Relaxed structures: Rb2Au2SeTe

Films of Rb2Au2SeTe with (010) faces were cut to different thicknesses. Each has the bulk's composition, and bare surfaces. Indices refer to the conventional cell of the ordered crystal (Amm2). The in-plane lattice was held at the bulk's, and all atoms relaxed.

Rb2Au2SeTe (Amm2), relaxed in PBEsol (GPAW):
{"group": "Amm2", "cell": {"a": 7.06, "b": 6.982, "c": 8.466}, "sites": [["Au", "4c", 0.2636, 0, 0.3541], ["Rb", "2a", 0, 0, 0.005], ["Rb", "2b", 0.5, 0, 0.7223], ["Se", "2b", 0.5, 0, 0.1439], ["Te", "2a", 0, 0, 0.5651]]}

Rb2Au2SeTe (Amm2), relaxed in r2SCAN (VASP):
{"group": "Amm2", "cell": {"a": 7.168, "b": 7.084, "c": 8.502}, "sites": [["Au", "4c", 0.2627, 0, 0.3533], ["Rb", "2a", 0, 0, 0.0048], ["Rb", "2b", 0.5, 0, 0.7231], ["Se", "2b", 0.5, 0, 0.1475], ["Te", "2a", 0, 0, 0.5624]]}

The (010) surface of Rb2Au2SeTe (Amm2), 3.5 Å film, relaxed in HSE06 (VASP):
6
Lattice="8.5268 0 0 0 7.3848 0 0 0 13" pbc="T T F"
Rb 4.033 0 6.5
Te 8.05 0 6.5
Au 1.258 1.95 6.5
Se 2.986 3.692 6.5
Rb 6.765 3.692 6.5
Au 1.258 5.434 6.5

The (010) surface of Rb2Au2SeTe (Amm2), 3.5 Å film, relaxed in PBEsol (GPAW):
6
Lattice="8.4689 0 0 0 7.0588 0 0 0 13" pbc="T T F"
Rb 3.976 0 6.5
Te 7.939 0 6.5
Au 1.237 1.902 6.5
Se 3.076 3.529 6.5
Rb 6.718 3.529 6.5
Au 1.237 5.157 6.5

The (010) surface of Rb2Au2SeTe (Amm2), 3.5 Å film, relaxed in r2SCAN (VASP):
6
Lattice="8.4971 0 0 0 7.1703 0 0 0 13" pbc="T T F"
Rb 4.006 0 6.5
Te 7.977 0 6.5
Au 1.248 1.914 6.5
Se 3.049 3.585 6.5
Rb 6.735 3.585 6.5
Au 1.248 5.256 6.5

The (010) surface of Rb2Au2SeTe (Amm2), 7.0 Å film, relaxed in HSE06 (VASP):
12
Lattice="8.5268 0 0 0 7.3848 0 0 0 16.4912" pbc="T T F"
Te 8.074 0 6.054
Au 1.258 1.93 6.358
Au 1.258 5.454 6.358
Se 2.94 3.692 6.573
Rb 6.655 3.692 6.576
Rb 4.163 0 6.822
Rb 8.427 0 9.669
Rb 2.392 3.692 9.915
Se 7.204 3.692 9.919
Au 5.521 1.93 10.133
Au 5.521 5.454 10.133
Te 3.811 0 10.438

The (010) surface of Rb2Au2SeTe (Amm2), 7.0 Å film, relaxed in PBEsol (GPAW):
12
Lattice="8.4689 0 0 0 7.0588 0 0 0 16.4912" pbc="T T F"
Te 7.986 0 5.913
Au 1.237 1.862 6.438
Rb 6.614 3.529 6.395
Au 1.237 5.196 6.438
Se 2.99 3.529 6.815
Rb 4.119 0 7.004
Rb 8.354 0 9.487
Se 7.225 3.529 9.676
Au 5.472 1.862 10.053
Rb 2.379 3.529 10.096
Au 5.472 5.196 10.053
Te 3.752 0 10.578

The (010) surface of Rb2Au2SeTe (Amm2), 7.0 Å film, relaxed in r2SCAN (VASP):
12
Lattice="8.4971 0 0 0 7.1703 0 0 0 16.4912" pbc="T T F"
Te 8.015 0 5.955
Au 1.247 1.882 6.426
Rb 6.635 3.585 6.42
Au 1.247 5.288 6.426
Se 2.979 3.585 6.738
Rb 4.142 0 6.925
Rb 8.391 0 9.567
Se 7.227 3.585 9.753
Au 5.495 1.882 10.065
Rb 2.386 3.585 10.071
Au 5.495 5.288 10.065
Te 3.767 0 10.537

The (010) surface of Rb2Au2SeTe (Amm2), 10.5 Å film, relaxed in HSE06 (VASP):
18
Lattice="8.5268 0 0 0 7.3848 0 0 0 19.9824" pbc="T T F"
Te 8.048 0 6.274
Rb 4.12 0 6.378
Au 1.242 1.939 6.417
Au 1.242 5.446 6.417
Se 2.942 3.692 6.542
Rb 6.658 3.692 6.653
Te 3.838 0 9.991
Rb 8.524 0 9.991
Au 5.555 1.929 9.991
Rb 2.359 3.692 9.991
Se 7.241 3.692 9.991
Au 5.555 5.456 9.991
Rb 6.658 3.692 13.329
Se 2.942 3.692 13.44
Rb 4.12 0 13.605
Au 1.242 1.939 13.566
Au 1.242 5.446 13.566
Te 8.048 0 13.708

The (010) surface of Rb2Au2SeTe (Amm2), 10.5 Å film, relaxed in PBEsol (GPAW):
18
Lattice="8.4689 0 0 0 7.0588 0 0 0 19.9824" pbc="T T F"
Rb 4.064 0 6.431
Te 7.926 0 6.355
Au 1.222 1.88 6.532
Au 1.222 5.178 6.532
Se 3.029 3.529 6.628
Rb 6.615 3.529 6.726
Te 3.74 0 9.991
Rb 8.444 0 9.991
Au 5.51 1.868 9.991
Rb 2.355 3.529 9.991
Se 7.305 3.529 9.991
Au 5.51 5.19 9.991
Rb 6.615 3.529 13.256
Se 3.029 3.529 13.354
Au 1.222 1.88 13.45
Au 1.222 5.178 13.45
Rb 4.064 0 13.551
Te 7.926 0 13.627

The (010) surface of Rb2Au2SeTe (Amm2), 10.5 Å film, relaxed in r2SCAN (VASP):
18
Lattice="8.4971 0 0 0 7.1703 0 0 0 19.9824" pbc="T T F"
Te 7.966 0 6.306
Rb 4.082 0 6.373
Au 1.23 1.897 6.489
Au 1.23 5.273 6.489
Se 3.002 3.585 6.577
Rb 6.629 3.585 6.681
Te 3.778 0 9.991
Rb 8.484 0 9.991
Au 5.542 1.888 9.991
Rb 2.363 3.585 9.991
Se 7.302 3.585 9.991
Au 5.542 5.283 9.991
Rb 6.629 3.585 13.302
Se 3.002 3.585 13.406
Au 1.23 1.897 13.493
Au 1.23 5.273 13.493
Rb 4.082 0 13.609
Te 7.966 0 13.677

The (010) surface of Rb2Au2SeTe (Amm2), 14.0 Å film, relaxed in HSE06 (VASP):
24
Lattice="8.5268 0 0 0 7.3848 0 0 0 23.4736" pbc="T T F"
Te 8.047 0 5.905
Au 1.208 1.932 6.32
Au 1.208 5.453 6.32
Rb 6.628 3.692 6.54
Rb 4.116 0 6.586
Se 2.872 3.692 6.667
Rb 0.015 0 9.561
Se 7.244 3.692 9.887
Au 5.567 1.924 10.002
Au 5.567 5.461 10.002
Rb 2.372 3.692 10.112
Te 3.852 0 10.212
Te 8.116 0 13.261
Rb 6.635 3.692 13.362
Au 1.304 1.924 13.471
Au 1.304 5.461 13.471
Se 2.981 3.692 13.586
Rb 4.279 0 13.913
Se 7.135 3.692 16.806
Rb 8.38 0 16.888
Rb 2.365 3.692 16.934
Au 5.472 1.932 17.154
Au 5.472 5.453 17.154
Te 3.784 0 17.568

The (010) surface of Rb2Au2SeTe (Amm2), 14.0 Å film, relaxed in PBEsol (GPAW):
24
Lattice="8.4689 0 0 0 7.0588 0 0 0 23.4736" pbc="T T F"
Te 8.004 0 5.794
Au 1.222 1.867 6.421
Rb 6.607 3.529 6.392
Au 1.222 5.192 6.421
Rb 4.095 0 6.887
Se 2.942 3.529 6.949
Rb 8.457 0 9.403
Se 7.235 3.529 9.677
Au 5.49 1.847 10.006
Au 5.49 5.212 10.006
Rb 2.325 3.529 10.325
Te 3.748 0 10.47
Te 7.982 0 13.003
Rb 6.559 3.529 13.148
Au 1.256 1.847 13.468
Au 1.256 5.212 13.468
Se 3 3.529 13.796
Rb 4.222 0 14.07
Se 7.176 3.529 16.524
Rb 8.33 0 16.586
Au 5.456 1.867 17.053
Rb 2.373 3.529 17.081
Au 5.456 5.192 17.053
Te 3.77 0 17.679

The (010) surface of Rb2Au2SeTe (Amm2), 14.0 Å film, relaxed in r2SCAN (VASP):
24
Lattice="8.4971 0 0 0 7.1703 0 0 0 23.4736" pbc="T T F"
Te 8.001 0 5.822
Au 1.21 1.886 6.369
Rb 6.611 3.585 6.434
Au 1.21 5.285 6.369
Rb 4.098 0 6.702
Se 2.921 3.585 6.799
Rb 8.493 0 9.468
Se 7.27 3.585 9.759
Au 5.534 1.877 9.978
Au 5.534 5.294 9.978
Rb 2.356 3.585 10.235
Te 3.786 0 10.328
Te 8.035 0 13.146
Rb 6.604 3.585 13.239
Au 1.286 1.877 13.495
Au 1.286 5.294 13.495
Se 3.022 3.585 13.715
Rb 4.245 0 14.005
Se 7.169 3.585 16.674
Rb 8.347 0 16.772
Rb 2.363 3.585 17.04
Au 5.459 1.886 17.104
Au 5.459 5.285 17.104
Te 3.752 0 17.651
